Relaxed structures: Ni3Cu3Sn2

In Ni3Cu3Sn2, every Cu atom was replaced by Pd or Ag. Each began in the structure of Ni3Cu3Sn2, and the atoms and the lattice relaxed within its symmetry.

Ni3Cu3Sn2 (Pm), relaxed in PBE (VASP):
{"group": "Pm", "cell": {"a": 4.559, "b": 4.346, "c": 5.526, "beta": 90.1}, "sites": [["Cu", "1a", 0.2973, 0, 0.5025], ["Cu", "1a", 0.8262, 0, 0.7501], ["Cu", "1b", 0.7017, 0.5, 0.9958], ["Ni", "1a", 0.8176, 0, 0.2499], ["Ni", "1b", 0.1774, 0.5, 0.2506], ["Ni", "1b", 0.1826, 0.5, 0.7502], ["Sn", "1a", 0.3148, 0, 0.0085], ["Sn", "1b", 0.6823, 0.5, 0.4923]]}

Ni3Pd3Sn2 (Pm), held on the lattice of Ni3Cu3Sn2, relaxed in PBE (VASP):
{"group": "Pm", "cell": {"a": 4.558, "b": 4.346, "c": 5.526, "beta": 90.1}, "sites": [["Ni", "1a", 0.8252, 0, 0.2491], ["Ni", "1b", 0.1722, 0.5, 0.252], ["Ni", "1b", 0.1857, 0.5, 0.7472], ["Pd", "1a", 0.3121, 0, 0.4902], ["Pd", "1a", 0.8228, 0, 0.7511], ["Pd", "1b", 0.6842, 0.5, 0.01], ["Sn", "1a", 0.3112, 0, 0.0051], ["Sn", "1b", 0.6866, 0.5, 0.4953]]}
